TaV2Si6 (C222)

TaV2Si6 was built from TaNb2Si6 (C222) by replacing Nb by V.

How was it computed?
Structure relaxed by r2SCAN in our DFT code. Relaxed separately: PBEsol (our DFT code).

Computing times, on virtual CPUs of a shared AMD EPYC server
Method | k-points | One run
r2SCAN (our DFT code) | 8×8×5 | 51 s on 1 CPU
PBEsol (our DFT code) | 8×8×5 | 44 s on 1 CPU
OFR2 (VASP) | 8×8×5 | not given
TPSS (VASP) | 8×8×5 | not given
HSE06 (our DFT code) | 8×8×5 | 88 s on 4 CPUs
HISS (our DFT code) | 8×8×5 | 91 s on 4 CPUs
PBEsol+DMFT (w2dynamics) | 8×8×6 | not given
One run is the wall time to compute the 9-atom cell from scratch, at fixed geometry with those k-points, plus any analysis of its bands, orbitals and charges, which differs between methods. DMFT's k-points and times are for primitive cells, which can have fewer atoms, and one run covers its bands and all the iterations of its loop.

The resistivity is only the part that phonons cause in a perfect, ordered crystal, by the Boltzmann equation with harmonic phonons and no thermal expansion. In tests, half of 74 compounds measured 1.1 to 2 times r2SCAN's value, or 1.2 to 2.1 times PBEsol's, in part from their defects. A quarter measured more, carbides often several times as much, and a few about a third less than was computed. Spin-orbit coupling is left out, and can matter with Ta: in tests with Ta, W, Re, Ir and Pt, leaving it out put the resistivity 4 to 36% low. The mean over directions is the inverse of the mean conductivity, and is near a polycrystal's value.

What does the calculation predict?
Method | Formation energy (eV/atom) | Volume per atom (Å³) | Resistivity from phonons at 300 K (mean over directions), in μΩ cm | Bulk modulus (GPa)
r2SCAN | −0.441 | 13.20 | 42.6 | n/a
PBEsol | −0.569 | 13.13 | 42.4 | 189

It has no band gap in r2SCAN, and the states at the Fermi level are mainly V d. It has none in HSE06 or HISS either. Dynamical mean-field theory (PBEsol+DMFT in w2dynamics; U = 4.9 eV and J = 0.64 eV on V d) describes the paramagnet at 600 K. Such results depend on U and J. The paramagnet is a Fermi liquid. It has a mass enhancement of 1.2 and no large unscreened d moment.

What is known of its stability?
At 0 K, r2SCAN finds no imaginary vibration in a supercell of 162 atoms.

Where are the atoms?
The crystal is orthorhombic (C222). Its primitive cell in extended XYZ format, in Å:
9
Lattice="2.326 -3.9909 0 2.326 3.9909 0 0 0 6.4011" pbc="T T T"
Si 2.326 -1.289 0
Si 2.326 1.289 0
Si 3.43 -0.67 2.176
Si 1.221 0.67 2.176
Si 3.43 0.67 4.225
Si 1.221 -0.67 4.225
V 1.163 1.995 4.282
V 1.163 -1.995 2.119
Ta 0 0 0